Crystal record: Cd6MnO8 (Fm-3m)

The starting structure is that of Ni6MnO8 (Fm-3m), with Ni replaced by Cd.

Method
VASP relaxed the atoms and the lattice in PBE+U, with PBE PAW potentials (O, Mn_pv, Cd), a 520 eV cutoff, Gaussian smearing of 0.05 eV, U = 3.9 eV on Mn d and 4×4×4 k-points along the computed cell's own vectors. r2SCAN was run once at that geometry, with no U, from the same starting spins. The spins are collinear and spin–orbit coupling is left out, so no moment has an orbital part. An atom's moment is the part within a sphere round it, so the atoms' moments needn't add up to the cell's. In a test, such moments on V to Ni lay typically 0.2 to 0.4 μB from measured ordered moments.

Computing times, on virtual CPUs of a shared Intel Xeon server
Method | k-points | Work | Runs | Total CPU time
PBE+U (VASP) | 4×4×4 | 1 cell of 15 atoms, relaxed | 2 | 5.6 min
r2SCAN (VASP) | 4×4×4 | 1 cell of 15 atoms, fixed geometry | 1 | 8.8 min
A total includes any relaxation, mostly from another method's geometry, and further runs for band edges, spin states, other properties or references, whose cells and meshes can differ.

The PBE+U formation energy is against the pure elements, each relaxed by the same method but with no U on Mn. It includes the fitted corrections of Wang et al. (2021) that the Materials Project uses: −0.687 eV for each O and −1.668 eV for each Mn. In a test on known compounds, such values lay typically 0.05 eV per atom from measured enthalpies, and over 0.18 in one case of ten. It doesn't show whether the crystal is stable against other compounds.

Results
Net spin moment of the 15-atom cell: PBE+U gives 3.00 μB, r2SCAN gives 2.99 μB
Formation energy: PBE+U gives −1.468 eV/atom
Volume: PBE+U gives 13.90 Å³ per atom

In PBE+U the state given has parallel spins, and a gap at the computed k-points. Its spins started with sizes of 5 μB on Mn. The crystal was relaxed from a start with parallel spins. No other order was tried, so the true one is left open. The relaxation kept the symmetry of the atoms and their starting spins. Any distortions of under 0.02 Å were then averaged out.

Structure
The crystal is cubic, Fm-3m (No. 225), with a = 9.413 Å. These and the sites are of the conventional cell, and the computed one has 15 atoms.

Element | Site | Position | Spin moment in PBE+U (μB) | Spin moment in r2SCAN (μB)
O | 24e | 0, 0, 0.2096 | −0.06 | −0.03
O | 8c | 1/4, 1/4, 1/4 | 0.01 | 0.02
Mn | 4a | 0, 0, 0 | 3.23 | 3.00
Cd | 24d | 0, 1/4, 1/4 | 0.01 | 0.01